Relaxed structures: Au

Superlattices of Au and Zn were built with (111) interfaces. Each has n planes of Au and then n of Zn, and n was varied. Each stands free: its atoms and lattice relaxed, so the two kinds of layer share one in-plane lattice. The two pure crystals are given unstrained, in the same structure.

ZnAu (R-3m), 1 + 1 superlattice, unstable to distortion according to a learned potential, relaxed in r2SCAN:
{"group": "R-3m", "cell": {"a": 2.916, "c": 12.977}, "sites": [["Au", "3b", 0, 0, 0.5], ["Zn", "3a", 0, 0, 0]]}

ZnAu (R-3m), 1 + 1 superlattice, unstable to distortion according to a learned potential, relaxed in PBEsol:
{"group": "R-3m", "cell": {"a": 2.885, "c": 12.974}, "sites": [["Au", "3b", 0, 0, 0.5], ["Zn", "3a", 0, 0, 0]]}

ZnAu (R-3m), 1 + 1 superlattice, unstable to distortion according to a learned potential, relaxed in r2SCAN+SOC:
{"group": "R-3m", "cell": {"a": 2.907, "c": 12.968}, "sites": [["Au", "3b", 0, 0, 0.5], ["Zn", "3a", 0, 0, 0]]}

ZnAu (R-3m), 2 + 2 superlattice, relaxed in r2SCAN:
{"group": "R-3m", "cell": {"a": 2.923, "c": 26.085}, "sites": [["Au", "6c", 0, 0, 0.3806], ["Zn", "6c", 0, 0, 0.128]]}

ZnAu (R-3m), 2 + 2 superlattice, relaxed in PBEsol:
{"group": "R-3m", "cell": {"a": 2.891, "c": 26.021}, "sites": [["Au", "6c", 0, 0, 0.1199], ["Zn", "6c", 0, 0, 0.3722]]}

ZnAu (R-3m), 2 + 2 superlattice, relaxed in r2SCAN+SOC:
{"group": "R-3m", "cell": {"a": 2.912, "c": 26.083}, "sites": [["Au", "6c", 0, 0, 0.3805], ["Zn", "6c", 0, 0, 0.1279]]}

ZnAu (P-3m1), 3 + 3 superlattice, relaxed in r2SCAN:
{"group": "P-3m1", "cell": {"a": 2.876, "c": 13.42}, "sites": [["Au", "1a", 0, 0, 0], ["Au", "2d", "1/3", "2/3", 0.1861], ["Zn", "1b", 0, 0, 0.5], ["Zn", "2d", "1/3", "2/3", 0.6536]]}

ZnAu (P-3m1), 3 + 3 superlattice, relaxed in PBEsol:
{"group": "P-3m1", "cell": {"a": 2.855, "c": 13.298}, "sites": [["Au", "1a", 0, 0, 0], ["Au", "2d", "1/3", "2/3", 0.1841], ["Zn", "1b", 0, 0, 0.5], ["Zn", "2d", "1/3", "2/3", 0.6545]]}

ZnAu (P-3m1), 3 + 3 superlattice, relaxed in r2SCAN+SOC:
{"group": "P-3m1", "cell": {"a": 2.869, "c": 13.4}, "sites": [["Au", "1a", 0, 0, 0], ["Au", "2d", "1/3", "2/3", 0.1855], ["Zn", "1b", 0, 0, 0.5], ["Zn", "2d", "1/3", "2/3", 0.654]]}

ZnAu (R-3m), 4 + 4 superlattice, relaxed in r2SCAN:
{"group": "R-3m", "cell": {"a": 2.875, "c": 53.927}, "sites": [["Au", "6c", 0, 0, 0.0688], ["Au", "6c", 0, 0, 0.3105], ["Zn", "6c", 0, 0, 0.186], ["Zn", "6c", 0, 0, 0.442]]}

ZnAu (R-3m), 4 + 4 superlattice, relaxed in PBEsol:
{"group": "R-3m", "cell": {"a": 2.853, "c": 53.496}, "sites": [["Au", "6c", 0, 0, 0.1892], ["Au", "6c", 0, 0, 0.4318], ["Zn", "6c", 0, 0, 0.0584], ["Zn", "6c", 0, 0, 0.3139]]}

ZnAu (R-3m), 4 + 4 superlattice, relaxed in r2SCAN+SOC:
{"group": "R-3m", "cell": {"a": 2.867, "c": 53.868}, "sites": [["Au", "6c", 0, 0, 0.0686], ["Au", "6c", 0, 0, 0.3106], ["Zn", "6c", 0, 0, 0.1861], ["Zn", "6c", 0, 0, 0.4418]]}

Zn (Fm-3m), relaxed in r2SCAN:
{"group": "Fm-3m", "cell": {"a": 3.851}, "sites": [["Zn", "4a", 0, 0, 0]]}

Zn (Fm-3m), relaxed in r2SCAN+SOC:
{"group": "Fm-3m", "cell": {"a": 3.851}, "sites": [["Zn", "4a", 0, 0, 0]]}
